Relaxed structures: LaYO3

In LaYO3, one Y atom in 6 was replaced by Zr or Cd. All runs used one cell of 30 atoms, in which the atoms and the lattice relaxed.

Zr substituting for Y in LaYO3 (P3m1), 1 in 6, relaxed in PBEsol (Quantum ESPRESSO):
{"group": "P31m", "cell": {"a": 6.534, "c": 11.802}, "sites": [["La", "3c", 0, 0.3295, 0.6127], ["La", "3c", 0, 0.3351, 0.115], ["O", "1a", 0, 0, 0.1868], ["O", "1a", 0, 0, 0.6864], ["O", "2b", "1/3", "2/3", 0.1882], ["O", "2b", "1/3", "2/3", 0.6809], ["O", "3c", 0, 0.3105, 0.3369], ["O", "3c", 0, 0.3328, 0.8336], ["O", "3c", 0, 0.6468, 0.4916], ["O", "3c", 0, 0.6614, 0.0014], ["Y", "1a", 0, 0, 0.8706], ["Y", "2b", "1/3", "2/3", 0.3738], ["Y", "2b", "1/3", "2/3", 0.8677], ["Zr", "1a", 0, 0, 0.3613]]}

Cd substituting for Y in LaYO3 (P3m1), 1 in 6, spin-polarized, relaxed in PBEsol (Quantum ESPRESSO):
{"group": "P31m", "cell": {"a": 6.572, "c": 11.816}, "sites": [["Cd", "1a", 0, 0, 0.6367], ["La", "3c", 0, 0.6647, 0.8839], ["La", "3c", 0, 0.6679, 0.386], ["O", "1a", 0, 0, 0.3162], ["O", "1a", 0, 0, 0.8345], ["O", "2b", "1/3", "2/3", 0.3151], ["O", "2b", "1/3", "2/3", 0.8158], ["O", "3c", 0, 0.3425, 0.0029], ["O", "3c", 0, 0.3543, 0.495], ["O", "3c", 0, 0.6644, 0.6661], ["O", "3c", 0, 0.6697, 0.1668], ["Y", "1a", 0, 0, 0.13], ["Y", "2b", "1/3", "2/3", 0.1303], ["Y", "2b", "1/3", "2/3", 0.629]]}
